Relaxed structures: Li4NH

Films of Li4NH with (110) faces were cut to different thicknesses. Each has the bulk's composition, and bare surfaces. The in-plane lattice was held at the bulk's, and all atoms relaxed.

Li4NH (I41/a), relaxed in r2SCAN (our DFT code):
{"group": "I4_1/a", "origin": 2, "cell": {"a": 4.832, "c": 9.833}, "sites": [["H", "4b", 0, 0.25, 0.625], ["Li", "16f", 0.1922, 0.0442, 0.2825], ["N", "4a", 0, 0.25, 0.125]]}

Li4NH (I41/a), relaxed in RPBE (SIESTA):
{"group": "I4_1/a", "origin": 2, "cell": {"a": 4.937, "c": 10.162}, "sites": [["H", "4b", 0, 0.25, 0.625], ["Li", "16f", 0.185, 0.0439, 0.2878], ["N", "4a", 0, 0.25, 0.125]]}

The (110) surface of Li4NH (I41/a), 3.4 Å film, relaxed in r2SCAN (our DFT code):
12
Lattice="5.9873 0.0057 0 -2.0933 5.6095 0 0 0 15.3915" pbc="T T F"
Li 4.762 0.148 6.683
Li -0.856 5.245 6.741
Li 3.04 1.825 7.03
H -1.047 2.892 7.145
N 3.001 0.003 7.226
Li 0.917 3.789 7.18
Li -0.017 1.823 8.212
H 1.948 2.72 8.247
N 3.886 5.615 8.166
Li 3.848 3.793 8.362
Li 1.756 0.367 8.65
Li 2.126 5.47 8.709

The (110) surface of Li4NH (I41/a), 3.4 Å film, relaxed in PBEsol (our DFT code):
12
Lattice="5.9701 0.0001 0 -2.0926 5.5914 0 0 0 15.3915" pbc="T T F"
Li 4.756 0.13 6.679
Li -0.863 5.194 6.752
Li 3.037 1.821 7.01
H -1.051 2.905 7.129
N 2.995 0.002 7.218
Li 0.931 3.77 7.188
Li -0.038 1.821 8.204
N 3.868 5.59 8.173
H 1.943 2.686 8.262
Li 3.826 3.77 8.382
Li 1.755 0.398 8.64
Li 2.106 5.461 8.713

The (110) surface of Li4NH (I41/a), 5.1 Å film, relaxed in r2SCAN (our DFT code):
18
Lattice="5.9873 0.0057 0 -2.0933 5.6095 0 0 0 17.0926" pbc="T T F"
Li 3.328 1.644 6.426
H 4.771 2.945 6.8
Li 2.855 5.474 6.903
Li 1.022 3.673 7.128
Li -0.822 4.954 7.106
N 0.994 5.556 7.127
Li -0.559 1.859 8.264
Li 1.879 0.854 8.478
H 1.952 2.804 8.546
N -2.053 5.581 8.546
Li 3.752 3.556 8.614
Li 1.957 5.487 8.829
N -0.962 2.737 9.966
Li 0.812 3.371 9.965
Li -1.034 4.649 9.987
Li -0.232 1.023 10.19
H 2.808 0.115 10.292
Li 3.521 1.922 10.667

The (110) surface of Li4NH (I41/a), 5.1 Å film, relaxed in PBEsol (our DFT code):
18
Lattice="5.9701 0.0001 0 -2.0926 5.5914 0 0 0 17.0926" pbc="T T F"
Li 3.293 1.65 6.478
H 4.736 2.939 6.817
Li 2.842 5.449 6.894
Li 1.02 3.645 7.147
Li -0.825 4.933 7.111
N 0.986 5.526 7.14
Li -0.558 1.848 8.257
Li 1.876 0.844 8.502
H 1.972 2.773 8.546
N -2.052 5.563 8.546
Li 3.745 3.539 8.59
Li 1.951 5.466 8.835
Li 0.821 3.359 9.946
N -0.952 2.731 9.953
Li -1.032 4.635 9.982
Li -0.23 1.02 10.198
H 2.785 0.126 10.276
Li 3.487 1.929 10.615

The (110) surface of Li4NH (I41/a), 5.1 Å film, relaxed in RPBE (SIESTA):
18
Lattice="6.1653 -0.027 0 -2.1864 5.7647 0 0 0 17.0926" pbc="T T F"
Li 3.421 1.65 6.37
H 4.794 2.987 6.728
Li 2.915 5.564 6.852
Li -0.866 5.019 7.094
N 0.991 5.668 7.104
Li 1.102 3.729 7.159
Li -0.655 1.917 8.215
Li 1.91 0.918 8.461
H 2.031 2.84 8.546
N -2.155 5.743 8.546
Li 3.789 3.627 8.632
Li 1.954 5.679 8.877
Li 0.873 3.398 9.933
N -0.982 2.823 9.989
Li -1.025 4.79 9.998
Li -0.211 1.057 10.24
H 2.862 0.201 10.365
Li 3.633 1.955 10.722

The (110) surface of Li4NH (I41/a), 6.8 Å film, relaxed in r2SCAN (our DFT code):
24
Lattice="5.9873 0.0057 0 -2.0933 5.6095 0 0 0 18.7936" pbc="T T F"
Li 3.204 1.792 6.684
Li 4.863 0.046 6.944
H 4.83 2.92 6.907
Li 0.979 3.728 6.956
Li -0.927 4.841 7.187
N 0.877 5.594 7.179
H 1.979 2.762 8.163
Li 1.659 0.942 8.257
Li -0.654 1.93 8.458
N 5.942 0.017 8.59
Li 3.664 3.659 8.831
Li 1.835 5.406 8.851
Li 1.012 3.014 9.942
Li -0.817 4.76 9.963
N -1.001 2.793 10.204
Li 5.595 0.88 10.336
Li 3.282 1.869 10.536
H 2.961 0.049 10.63
N 1.971 2.826 11.615
Li 3.774 3.579 11.607
Li 0.078 2.764 11.849
Li 1.868 4.692 11.838
H -1.983 5.499 11.886
Li 1.737 1.019 12.11

The (110) surface of Li4NH (I41/a), 6.8 Å film, relaxed in PBEsol (our DFT code):
24
Lattice="5.9701 0.0001 0 -2.0926 5.5914 0 0 0 18.7936" pbc="T T F"
Li 3.189 1.794 6.708
Li 4.847 0.04 6.946
H 4.814 2.908 6.915
Li 0.97 3.704 6.976
Li -0.935 4.822 7.194
N 0.864 5.573 7.188
H 1.985 2.751 8.17
Li 1.655 0.942 8.28
Li -0.662 1.926 8.457
N 5.921 0.012 8.592
Li 3.638 3.643 8.837
Li 1.82 5.385 8.864
Li 1.012 3.002 9.93
Li -0.807 4.744 9.957
N -0.997 2.784 10.202
Li 5.586 0.87 10.337
Li 3.269 1.854 10.514
H 2.939 0.045 10.623
N 1.968 2.815 11.605
Li 3.767 3.565 11.599
Li 0.076 2.756 11.848
Li 1.861 4.683 11.817
H -1.983 5.48 11.879
Li 1.735 1.002 12.085

The (110) surface of Li4NH (I41/a), 6.8 Å film, relaxed in RPBE (SIESTA):
24
Lattice="6.1653 -0.027 0 -2.1864 5.7647 0 0 0 18.7936" pbc="T T F"
Li 3.33 1.824 6.637
H 4.992 2.928 6.792
Li 2.811 5.733 6.892
Li 1.004 3.78 6.96
Li -1.001 4.891 7.146
N 0.852 5.714 7.152
H 2.055 2.794 8.086
Li 1.659 0.988 8.179
Li -0.744 2 8.414
N 6.101 -0.02 8.577
Li 3.643 3.749 8.913
Li 1.817 5.601 8.888
Li 1.069 3.019 9.906
Li -0.758 4.871 9.88
N -1.029 2.875 10.217
Li 5.816 0.856 10.379
Li 3.413 1.868 10.615
H 3.017 0.061 10.708
N 2.034 2.906 11.642
Li 3.886 3.729 11.648
Li 1.882 4.84 11.834
Li 0.075 2.887 11.902
H -2.107 5.692 12.002
Li 1.742 1.031 12.156

The (110) surface of Li4NH (I41/a), 8.5 Å film, relaxed in r2SCAN (our DFT code):
30
Lattice="5.9873 0.0057 0 -2.0933 5.6095 0 0 0 20.4947" pbc="T T F"
Li 3.22 1.732 6.633
Li 4.886 0.021 6.92
H 4.837 2.876 6.943
Li 0.978 3.664 7.01
Li -0.91 4.871 7.099
N 0.905 5.542 7.121
H 1.968 2.721 8.298
Li 1.775 0.858 8.368
Li -0.562 1.889 8.488
N 3.881 5.563 8.587
Li 3.689 3.572 8.784
Li 1.868 5.352 8.791
Li -0.732 4.634 9.789
Li 1.071 2.906 10.142
H 2.867 0.091 10.247
N -0.96 2.745 10.247
Li 5.588 0.792 10.353
Li 3.338 1.874 10.705
Li 3.789 3.716 11.71
Li 1.483 4.797 11.704
N 1.991 2.838 11.908
Li -0.019 2.672 12.006
Li 1.766 0.845 12.127
H 0.089 0.01 12.197
N 3.061 0.023 13.373
Li 3.053 1.958 13.396
Li 4.846 0.613 13.485
H 4.843 2.885 13.552
Li 1.546 3.834 13.575
Li -0.64 4.794 13.862

The (110) surface of Li4NH (I41/a), 8.5 Å film, relaxed in PBEsol (our DFT code):
30
Lattice="5.9701 0.0001 0 -2.0926 5.5914 0 0 0 20.4947" pbc="T T F"
Li 3.191 1.729 6.682
Li 4.861 0.001 6.928
H 4.809 2.864 6.969
Li 0.96 3.634 7.047
Li -0.923 4.852 7.115
N 0.888 5.513 7.149
H 1.975 2.696 8.295
Li 1.77 0.849 8.407
Li -0.573 1.871 8.493
N 3.858 5.531 8.597
Li 3.664 3.545 8.787
Li 1.853 5.331 8.817
Li -0.722 4.604 9.784
Li 1.083 2.881 10.129
H 2.824 0.112 10.247
N -0.949 2.728 10.247
Li 5.59 0.772 10.366
Li 3.344 1.859 10.711
Li 3.78 3.713 11.708
Li 1.473 4.783 11.677
N 1.989 2.835 11.898
Li -0.015 2.677 12.002
Li 1.764 0.84 12.088
H 0.106 0.001 12.199
N 3.056 0.032 13.346
Li 4.842 0.623 13.448
Li 3.041 1.96 13.38
H 4.82 2.879 13.525
Li 1.549 3.834 13.566
Li -0.655 4.792 13.812

The (110) surface of Li4NH (I41/a), 8.5 Å film, relaxed in RPBE (SIESTA):
30
Lattice="6.1653 -0.027 0 -2.1864 5.7647 0 0 0 20.4947" pbc="T T F"
Li 3.354 1.748 6.548
H 4.952 2.91 6.841
Li 2.831 5.673 6.844
Li 0.999 3.713 7.042
Li -0.974 4.951 7.009
N 0.885 5.661 7.066
Li 1.785 0.905 8.297
H 2.023 2.755 8.258
Li -0.657 1.938 8.428
N 3.948 5.675 8.549
Li 3.692 3.645 8.795
Li 1.854 5.555 8.809
Li -0.718 4.734 9.715
Li 1.127 2.925 10.114
H 2.914 0.103 10.247
N -0.994 2.814 10.247
Li 5.81 0.761 10.38
Li 3.47 1.855 10.779
Li 3.849 3.871 11.7
Li 1.416 4.923 11.685
N 2.038 2.92 11.945
Li -0.056 2.805 12.067
H 0.119 0.008 12.237
Li 1.767 0.88 12.198
N 3.163 0.028 13.429
Li 5.028 0.605 13.453
Li 3.177 2.019 13.485
H 4.979 2.949 13.654
Li 1.648 3.967 13.651
Li -0.658 4.88 13.947
